MoWCr2Ni2 (Pmma)

This crystal was derived from WCrFe (Imma) by replacing Fe by Ni, then making a 2 + 2 superlattice of W and Mo (001) planes.

Method
The geometry is from r2SCAN (VASP, 450 eV cutoff) under symmetry constraints. Values from PBEsol (VASP) and the machine-learned potential PET-OMat-S follow a separate relaxation.

Computing times, on virtual CPUs of a shared AMD EPYC server
Method | k-points | One run
r2SCAN (VASP) | 7×7×5 | not given
r2SCAN (GPAW) | 7×7×5 | 5.5 min on 8 CPUs
PBEsol (VASP) | 7×7×5 | not given
r2SCAN-L (VASP) | 7×7×5 | not given
PET-OMat-S | n/a | under 1 s on 1 CPU
One run is the wall time to compute the 12-atom cell from scratch, at fixed geometry with those k-points, plus any analysis of its bands, orbitals and charges, which differs between methods.

The properties listed below are for a state with no moment on Cr or Ni. The density of states is a broadened average over interpolated bands, and can be 20% or more from the value at the Fermi level itself. The k-mesh alone can make changes of about 3% in the density of states, so its trend here is hardly resolved.

Properties
Formation energy (eV/atom): r2SCAN gives 0.167, PBEsol gives 0.022, PET-OMat-S gives 0.047
Volume per atom (Å³): r2SCAN gives 12.38, PBEsol gives 12.24, PET-OMat-S gives 12.61
Bulk modulus (GPa): PET-OMat-S gives 242
Density of states within 0.4 eV of E_F (states/eV per atom): r2SCAN gives 1.08, PBEsol gives 1.13

It has no band gap in r2SCAN, and the states at the Fermi level are mainly Cr d and Ni d.

Stability
At 0 K, PET-OMat-S finds no imaginary vibration in a supercell of 48 atoms. In r2SCAN it is unstable against its elements.

Structure
data_MoWCr2Ni2
_symmetry_space_group_name_H-M 'Pmma'
_symmetry_Int_Tables_number 51
_cell_length_a 4.563
_cell_length_b 4.77
_cell_length_c 6.824
_cell_angle_alpha 90
_cell_angle_beta 90
_cell_angle_gamma 90
loop_
_atom_site_label
_atom_site_fract_x
_atom_site_fract_y
_atom_site_fract_z
Cr1 0 0.5 0.5
Cr2 0 0 0
Ni1 0.25 0.2514 0.249
Mo1 0.25 0 0.6198
W1 0.75 0.5 0.1195